Relaxed structures: NiS

One point defect at a time was put into NiS: S vacancy; Ni-on-S antisite; H interstitial. The perfect cell has 32 atoms. Its lattice was held, and the atoms relaxed.

A neutral S vacancy in NiS (P42/mmc), 32-atom cell, relaxed in PBE (VASP):
{"group": "I-42m", "cell": {"a": 9.428, "c": 11.529}, "sites": [["Ni", "8i", 0.1238, 0.1238, 0.8729], ["Ni", "8i", 0.1259, 0.1259, 0.3745], ["Ni", "16j", 0.1241, 0.3738, 0.1254], ["S", "2b", 0, 0, 0.5], ["S", "4c", 0, 0.5, 0], ["S", "4d", 0, 0.5, 0.25], ["S", "4e", 0, 0, 0.2463], ["S", "8i", 0.2454, 0.2454, 0], ["S", "8i", 0.2494, 0.2494, 0.7499]]}

A neutral Ni-on-S antisite in NiS (P42/mmc), 32-atom cell, relaxed in PBE (VASP):
{"group": "I-42m", "cell": {"a": 9.428, "c": 11.529}, "sites": [["Ni", "2a", 0, 0, 0], ["Ni", "8i", 0.1245, 0.1245, 0.3736], ["Ni", "8i", 0.1285, 0.1285, 0.869], ["Ni", "16j", 0.1214, 0.3717, 0.1239], ["S", "2b", 0, 0, 0.5], ["S", "4c", 0, 0.5, 0], ["S", "4d", 0, 0.5, 0.25], ["S", "4e", 0, 0, 0.2447], ["S", "8i", 0.246, 0.246, 0.2464], ["S", "8i", 0.2472, 0.2472, 0.9984]]}

A neutral H interstitial in NiS (P42/mmc), 32-atom cell, relaxed in PBE (VASP):
{"group": "Fmmm", "cell": {"a": 11.529, "b": 13.333, "c": 13.333}, "sites": [["H", "4a", 0, 0, 0], ["Ni", "8h", 0, 0.1194, 0], ["Ni", "8h", 0, 0.1212, 0.5], ["Ni", "16j", 0.25, 0.25, 0.1202], ["Ni", "16m", 0, 0.1296, 0.2504], ["Ni", "16n", 0.2488, 0, 0.3697], ["S", "32p", 0.1247, 0.1253, 0.3751], ["S", "32p", 0.1262, 0.1247, 0.1268]]}
